Magnetic moments of Eu2IrPd3Si4 (C222)

The starting structure is Materials Project mp-1225244.

Method
VASP relaxed the atoms and the lattice in PBE+U, with PBE PAW potentials (Si, Pd, Eu, Ir), a 520 eV cutoff, Gaussian smearing of 0.1 eV, U = 6 eV on Eu f and 5×5×3 k-points along the computed cell's own vectors. The spins are collinear and spin–orbit coupling is left out, so no moment has an orbital part. An atom's moment is the part within a sphere round it, so the atoms' moments needn't add up to the cell's. In a test, a search of spin orders like the one below ended with antiparallel spins for three in four known antiferromagnets, and with parallel ones for seven in eight ferromagnets.

Computing times, on virtual CPUs of a shared Intel Xeon server
Method | k-points | Work | Runs | Total CPU time
PBE+U (VASP) | 5×5×3 | 1 cell of 20 atoms, relaxed | 14 | 28 h
A total includes any relaxation, mostly from another method's geometry, and further runs for band edges, spin states, other properties or references, whose cells and meshes can differ.

The relaxed crystal lies within 0.1 Å of the higher symmetry P-4m2. In a test of crystals so near a higher symmetry, about one in twenty had stopped over 1 meV per atom short of its minimum. The PBE+U formation energy is against the pure elements, each relaxed by the same method, and has no fitted corrections. In a test on known compounds, such values lay typically 0.05 eV per atom from measured enthalpies, and over 0.18 in one case of ten. It doesn't show whether the crystal is stable against other compounds.

Results
Net spin moment of the 20-atom cell: PBE+U gives 0.00 μB
Formation energy: PBE+U gives −0.776 eV/atom
Volume: PBE+U gives 18.19 Å³ per atom

In PBE+U the state given has antiparallel spins that cancel, and no gap or one of under 0.1 eV. Its spins started with sizes of 7 μB on Eu. The cell was doubled to hold this order. The crystal was first relaxed from a start with parallel spins, and two other patterns of signs were then tried at that geometry. The lower lay 3 meV per atom of Eu below the first state, so it was relaxed in its turn and is the one given. The first had parallel spins, with a net moment of 28.38 μB for this cell. So small a difference leaves the true order open. The relaxation kept the symmetry of the atoms and their starting spins. Any distortions of under 0.02 Å were then averaged out. The crystal started in the space group P-4m2 and ended in C222. That change may belong to this one state at 0 K, and need not be seen in a sample.

Structure
The crystal is orthorhombic (C222). Its 20-atom cell in JSON:
{"lattice_angstrom": [[-4.2401, -4.2401, 0.0], [-4.2294, 4.2294, 0.0], [0.0, 0.0, -10.144]], "species": ["Si", "Si", "Si", "Si", "Si", "Si", "Si", "Si", "Pd", "Pd", "Pd", "Pd", "Pd", "Pd", "Eu", "Eu", "Eu", "Eu", "Ir", "Ir"], "fractional": [[0.75, 0.25, 0.1228], [0.75, 0.75, 0.6275], [0.75, 0.75, 0.8772], [0.75, 0.25, 0.3725], [0.25, 0.75, 0.1228], [0.25, 0.25, 0.6275], [0.25, 0.25, 0.8772], [0.25, 0.75, 0.3725], [0.0, 0.0, 0.5], [0.0, 0.0, 0.0], [0.5, 0.0, 0.5], [0.5, 0.5, 0.5], [0.5, 0.5, 0.0], [0.0, 0.5, 0.5], [0.75, 0.75, 0.2501], [0.75, 0.25, 0.7499], [0.25, 0.25, 0.2501], [0.25, 0.75, 0.7499], [0.5, 0.0, 0.0], [0.0, 0.5, 0.0]]}

Spin moments in μB, in the same order of atoms:
PBE+U: 0.00 0.00 0.00 0.00 0.00 0.00 0.00 0.00 0.00 0.00 0.00 0.00 0.00 0.00 6.68 6.68 −6.68 −6.68 0.00 0.00